Trigonal RbTlBa2Cl6 from first principles

This crystal was built from KTlPb2Cl6 (R3) by replacing K by Rb, then replacing Pb by Ba.

The geometry is from PBEsol (our DFT code, 420 eV cutoff) under symmetry constraints. Single-point runs followed with the hybrid DD-RSH-CAM+SOC (our DFT code). Values from the hybrid HSE06 (our DFT code) follow a separate relaxation.

Computing times, on virtual CPUs of a shared AMD EPYC server
Method | k-points | One run
PBEsol (our DFT code) | 4×4×4 | 31 s on 1 CPU
r2SCAN (our DFT code) | 4×4×4 | 34 s on 1 CPU
mTASK (VASP) | 4×4×4 | not given
DD-RSH-CAM+SOC (our DFT code) | 2×2×2 | 2.4 min on 2 CPUs
HSE06 (our DFT code) | 2×2×2 | 43 s on 1 CPU
One run is the wall time to compute the 10-atom cell from scratch, at fixed geometry with those k-points, plus any analysis of its bands, orbitals and charges, which differs between methods. One run of DD-RSH-CAM+SOC (our DFT code) leaves out the run for its permittivity. Semilocal runs correct the energies, forces and stresses of HSE06 (our DFT code) for a coarse k-mesh, and a single run's time leaves them out.

DD-RSH-CAM is a range-separated dielectric-dependent hybrid on PBE, with full exact exchange at short range and a share 1/ε∞ at long range. Its range is here the published mean, and isn't fitted. By the cell's electronic permittivity in r2SCAN, 1/ε∞ is 38.0%. The HSE06 k-mesh is coarse, which can put its gap about 0.05 eV off.

The crystal is trigonal (R3). Its primitive cell in POSCAR format:
RbTlBa2Cl6
1.0
-3.977 6.7373 2.2961
3.977 6.7373 2.2961
0 6.7373 -4.5923
Cl Rb Tl Ba
6 1 1 2
Direct
0.0857 0.4158 0.6488
0.4158 0.6488 0.0857
0.6488 0.0857 0.4158
0.9097 0.5782 0.1556
0.5782 0.1556 0.9097
0.1556 0.9097 0.5782
0.9993 0.9993 0.9993
0.4933 0.4933 0.4933
0.7831 0.7831 0.7831
0.2812 0.2812 0.2812

Rb has 6 Cl at 3.23 to 3.32 Å; Ba has 6 Cl at 3.01 to 3.05 Å; Tl has 6 Cl at 3.16 to 3.20 Å.

Property | PBEsol | HSE06 | DD-RSH-CAM+SOC
Band gap (eV) | 4.62 | 5.71 | 7.12
Formation energy (eV/atom) | −2.128 | −2.260 | n/a
Volume per atom (Å³) | 36.91 | 39.03 | n/a
Mean static permittivity | 7.4 | n/a | n/a
Bulk modulus (GPa) | 18 | 17 | n/a
Harmonic-mean electron mass (m_e) | 1.209 | 1.116 | n/a

In PBEsol the gap is direct; the valence edge is mainly Cl p and Tl s; the conduction edge is mainly Tl p. mTASK in the program VASP disagrees on the harmonic-mean electron mass, giving 1.880 m_e.

At 0 K, PBEsol finds no imaginary vibration at the zone centre.